Relaxed structures: FeNi5P

In FeNi5P, one Fe atom in 4 was replaced by Mn, Co or Ru. All runs used one cell of 28 atoms, in which the atoms and the lattice relaxed.

FeNi5P (P4/mmm), spin-polarized, relaxed in r2SCAN:
{"group": "P4/mmm", "cell": {"a": 3.567, "c": 6.164}, "sites": [["Fe", "1a", 0, 0, 0], ["Ni", "1c", 0.5, 0.5, 0], ["Ni", "4i", 0, 0.5, 0.2853], ["P", "1d", 0.5, 0.5, 0.5]]}

Mn substituting for Fe in FeNi5P (P4/mmm), 1 in 4, spin-polarized, relaxed in r2SCAN:
{"group": "I4/mmm", "cell": {"a": 7.13, "c": 12.385}, "sites": [["Fe", "2b", 0, 0, 0.5], ["Fe", "4c", 0, 0.5, 0], ["Mn", "2a", 0, 0, 0], ["Ni", "8h", 0.2472, 0.2472, 0.5], ["Ni", "16n", 0, 0.2493, 0.357], ["Ni", "16n", 0, 0.2524, 0.1438], ["P", "8f", 0.25, 0.25, 0.25]]}

Mn substituting for Fe in FeNi5P (P4/mmm), 1 in 4, spin-polarized, relaxed in PBEsol:
{"group": "I4/mmm", "cell": {"a": 7.103, "c": 12.284}, "sites": [["Fe", "2b", 0, 0, 0.5], ["Fe", "4c", 0, 0.5, 0], ["Mn", "2a", 0, 0, 0], ["Ni", "8h", 0.2481, 0.2481, 0.5], ["Ni", "16n", 0, 0.2496, 0.3576], ["Ni", "16n", 0, 0.2514, 0.1431], ["P", "8f", 0.25, 0.25, 0.25]]}

Co substituting for Fe in FeNi5P (P4/mmm), 1 in 4, spin-polarized, relaxed in r2SCAN:
{"group": "I4/mmm", "cell": {"a": 7.108, "c": 12.381}, "sites": [["Co", "2a", 0, 0, 0], ["Fe", "2b", 0, 0, 0.5], ["Fe", "4c", 0, 0.5, 0], ["Ni", "8h", 0.2497, 0.2497, 0], ["Ni", "16n", 0, 0.2496, 0.1432], ["Ni", "16n", 0, 0.2503, 0.3571], ["P", "8f", 0.25, 0.25, 0.25]]}

Co substituting for Fe in FeNi5P (P4/mmm), 1 in 4, spin-polarized, relaxed in PBEsol:
{"group": "I4/mmm", "cell": {"a": 7.085, "c": 12.28}, "sites": [["Co", "2a", 0, 0, 0], ["Fe", "2b", 0, 0, 0.5], ["Fe", "4c", 0, 0.5, 0], ["Ni", "8h", 0.25, 0.25, 0], ["Ni", "16n", 0, 0.2487, 0.1421], ["Ni", "16n", 0, 0.2503, 0.3574], ["P", "8f", 0.25, 0.25, 0.25]]}

Ru substituting for Fe in FeNi5P (P4/mmm), 1 in 4, spin-polarized, relaxed in r2SCAN:
{"group": "I4/mmm", "cell": {"a": 7.149, "c": 12.391}, "sites": [["Fe", "2b", 0, 0, 0.5], ["Fe", "4c", 0, 0.5, 0], ["Ni", "8h", 0.2484, 0.2484, 0.5], ["Ni", "16n", 0, 0.2498, 0.3569], ["Ni", "16n", 0, 0.2508, 0.1437], ["P", "8f", 0.25, 0.25, 0.25], ["Ru", "2a", 0, 0, 0]]}

Ru substituting for Fe in FeNi5P (P4/mmm), 1 in 4, spin-polarized, relaxed in PBEsol:
{"group": "I4/mmm", "cell": {"a": 7.103, "c": 12.353}, "sites": [["Fe", "2b", 0, 0, 0.5], ["Fe", "4c", 0, 0.5, 0], ["Ni", "8h", 0.2484, 0.2484, 0.5], ["Ni", "16n", 0, 0.2497, 0.1436], ["Ni", "16n", 0, 0.2499, 0.3571], ["P", "8f", 0.25, 0.25, 0.25], ["Ru", "2a", 0, 0, 0]]}
